Orthorhombic Cu3SF8 from first principles

This crystal was modelled from Ag3TeF8 (C222) by replacing Ag by Cu, then replacing Te by S.

Structure relaxed by r2SCAN in the program VASP. Relaxed separately: PBEsol (VASP).

Computing times, on virtual CPUs of a shared Intel Xeon server
Method | k-points | One run
r2SCAN (VASP) | 7×7×5 | not given
PBEsol (VASP) | 7×7×5 | not given
PBEsol+DMFT (w2dynamics) | 8×8×6 | 8.8 min on 8 CPUs
One run is the wall time to compute the 12-atom cell from scratch, at fixed geometry with those k-points, plus any analysis of its bands, orbitals and charges, which differs between methods. DMFT's k-points and times are for primitive cells, which can have fewer atoms, and one run covers its bands and all the iterations of its loop.

A machine-learned potential finds that this structure, once disturbed, distorts and gains at least 110 meV per atom. r2SCAN often misses the gap of magnetic compounds like this one. The formation energy's elemental references include the S8 molecule. The spins were started parallel, and another order may lie lower.

data_Cu3SF8
_symmetry_space_group_name_H-M 'C222'
_symmetry_Int_Tables_number 21
_cell_length_a 5.228
_cell_length_b 10.007
_cell_length_c 6.228
_cell_angle_alpha 90
_cell_angle_beta 90
_cell_angle_gamma 90
loop_
_atom_site_label
_atom_site_fract_x
_atom_site_fract_y
_atom_site_fract_z
F1 0 0.1964 0
F2 0 0.1958 0.5
F3 0.2435 0.011 0.7114
Cu1 0 0 0
Cu2 0.25 0.75 0.2345
S1 0 0 0.5

Cu has 6 F at 1.97 to 2.42 Å; S has 6 F at 1.83 to 1.96 Å.

Property | Method and value
Formation energy (eV/atom) | r2SCAN gives −1.348, PBEsol gives −1.222
Spin moment per atom (μB) | r2SCAN gives 0.08, PBEsol gives 0.08
Volume per atom (Å³) | r2SCAN gives 13.58, PBEsol gives 13.55

It has no band gap in r2SCAN. The hybrid HSE06 in the program VASP has no result, as it failed a test of convergence. The machine-learned potential SevenNet-0 has no result, as it relaxes the parent to another structure. Dynamical mean-field theory (PBEsol+DMFT in w2dynamics; U = 9.4 eV and J = 0.98 eV on Cu d; a static U of 12 eV on F p and 3 eV on S p) describes the paramagnet at 600 K. Such results depend on U and J, and some true Mott insulators stay metals. The paramagnet is a Fermi liquid. It has a mass enhancement of 1.0 and no large unscreened d moment.